Relaxed structures: AsSBr

Hydrostatic pressure was applied to AsSBr. The atoms and the lattice relaxed at each pressure.

AsSBr (P-1), at 2 GPa, relaxed in rVV10 (our DFT code):
{"group": "P-1", "cell": {"a": 3.719, "b": 6.459, "c": 6.464, "alpha": 101.35, "beta": 90.03, "gamma": 106.73}, "sites": [["As", "2i", 0.2494, 0.4986, 0.2762], ["Br", "2i", 0.102, 0.2029, 0.8455], ["S", "2i", 0.3658, 0.7312, 0.6218]]}

AsSBr (P-1), at 2 GPa, relaxed in optB88-vdW (VASP):
{"group": "P-1", "cell": {"a": 3.693, "b": 6.39, "c": 6.484, "alpha": 101.36, "beta": 106.54, "gamma": 90.01}, "sites": [["As", "2i", 0.2499, 0.2745, 0.4995], ["Br", "2i", 0.102, 0.8436, 0.2034], ["S", "2i", 0.3647, 0.6233, 0.7293]]}

AsSBr (P-1), at 2 GPa, relaxed in vdW-DF3-opt2 (Quantum ESPRESSO):
{"group": "P-1", "cell": {"a": 3.668, "b": 6.333, "c": 6.459, "alpha": 101.42, "beta": 106.49, "gamma": 90.02}, "sites": [["As", "2i", 0.2493, 0.2734, 0.4987], ["Br", "2i", 0.1017, 0.843, 0.2028], ["S", "2i", 0.3653, 0.6243, 0.7304]]}

AsSBr (P-1), at 2 GPa, relaxed in LDA (CP2K):
{"group": "P-1", "cell": {"a": 3.605, "b": 6.226, "c": 6.363, "alpha": 78.1, "beta": 73.55, "gamma": 90.0}, "sites": [["As", "2i", 0.2486, 0.2734, 0.5026], ["Br", "2i", 0.1014, 0.8428, 0.7971], ["S", "2i", 0.3661, 0.6274, 0.2676]]}

AsSBr (P-1), at 4 GPa, relaxed in rVV10 (our DFT code):
{"group": "P-1", "cell": {"a": 3.675, "b": 6.363, "c": 6.807, "alpha": 114.58, "beta": 105.66, "gamma": 90.02}, "sites": [["As", "2i", 0.2497, 0.2721, 0.4997], ["Br", "2i", 0.0977, 0.7844, 0.1951], ["S", "2i", 0.3681, 0.6914, 0.7361]]}

AsSBr (P-1), at 4 GPa, relaxed in optB88-vdW (VASP):
{"group": "P-1", "cell": {"a": 3.65, "b": 6.289, "c": 6.795, "alpha": 113.97, "beta": 105.57, "gamma": 90.01}, "sites": [["As", "2i", 0.25, 0.2706, 0.5001], ["Br", "2i", 0.098, 0.7847, 0.1959], ["S", "2i", 0.3675, 0.6898, 0.7351]]}

AsSBr (P-1), at 4 GPa, relaxed in LDA (CP2K):
{"group": "P-1", "cell": {"a": 3.578, "b": 6.118, "c": 6.62, "alpha": 112.96, "beta": 105.68, "gamma": 90.0}, "sites": [["As", "2i", 0.2511, 0.2712, 0.5023], ["Br", "2i", 0.0962, 0.7862, 0.1923], ["S", "2i", 0.3678, 0.6874, 0.7355]]}

AsSBr (P-1), at 6 GPa, relaxed in rVV10 (our DFT code):
{"group": "P-1", "cell": {"a": 3.637, "b": 6.311, "c": 6.738, "alpha": 64.62, "beta": 74.35, "gamma": 90.0}, "sites": [["As", "2i", 0.2489, 0.2702, 0.5023], ["Br", "2i", 0.0961, 0.7819, 0.8079], ["S", "2i", 0.3709, 0.6976, 0.2583]]}

AsSBr (P-1), at 6 GPa, relaxed in optB88-vdW (VASP):
{"group": "P-1", "cell": {"a": 3.611, "b": 6.24, "c": 6.723, "alpha": 65.17, "beta": 74.42, "gamma": 90.0}, "sites": [["As", "2i", 0.2491, 0.2688, 0.5018], ["Br", "2i", 0.0965, 0.7819, 0.8073], ["S", "2i", 0.3705, 0.6963, 0.259]]}
